Relaxed structures: HoTl3

Films of HoTl3 with (111) faces were cut to different thicknesses. Each has the bulk's composition, and bare surfaces. The in-plane lattice was held at the bulk's, and all atoms relaxed.

HoTl3 (Pm-3m), spin-polarized, relaxed in PBEsol:
{"group": "Pm-3m", "cell": {"a": 4.698}, "sites": [["Ho", "1a", 0, 0, 0], ["Tl", "3c", 0, 0.5, 0.5]]}

The (111) surface of HoTl3 (Pm-3m), 5.4 Å film, spin-polarized, relaxed in PBEsol:
8
Lattice="6.6443 0 0 -3.3221 5.7541 0 0 0 15.7123" pbc="T T F"
Tl 0 1.811 6.401
Tl -1.754 4.849 6.401
Tl 1.754 4.849 6.401
Ho 3.322 1.918 6.852
Ho 0 3.836 8.86
Tl 1.568 0.906 9.311
Tl 5.076 0.906 9.311
Tl 3.322 3.943 9.311

The (111) surface of HoTl3 (Pm-3m), 8.1 Å film, spin-polarized, relaxed in PBEsol:
12
Lattice="6.6443 0 0 -3.3221 5.7541 0 0 0 18.4245" pbc="T T F"
Tl 0 1.887 6.412
Tl -1.688 4.811 6.412
Tl 1.688 4.811 6.412
Ho 3.322 1.918 6.574
Tl 1.661 0.959 9.212
Tl 4.983 0.959 9.212
Ho 0 3.836 9.212
Tl 3.322 3.836 9.212
Ho 0 0 11.851
Tl 3.322 0.031 12.013
Tl 1.688 2.862 12.013
Tl 4.956 2.862 12.013

The (111) surface of HoTl3 (Pm-3m), 10.8 Å film, spin-polarized, relaxed in PBEsol:
16
Lattice="6.6443 0 0 -3.3221 5.7541 0 0 0 21.1368" pbc="T T F"
Tl 0 1.879 6.375
Tl -1.695 4.815 6.375
Tl 1.695 4.815 6.375
Ho 3.322 1.918 6.637
Tl 1.637 0.945 9.205
Tl 5.007 0.945 9.205
Ho 0 3.836 9.192
Tl 3.322 3.864 9.205
Ho 0 0 11.944
Tl -1.637 2.891 11.931
Tl 1.637 2.891 11.931
Tl 0 5.726 11.931
Ho 3.322 1.918 14.5
Tl 0 1.957 14.762
Tl -1.627 4.776 14.762
Tl 1.627 4.776 14.762
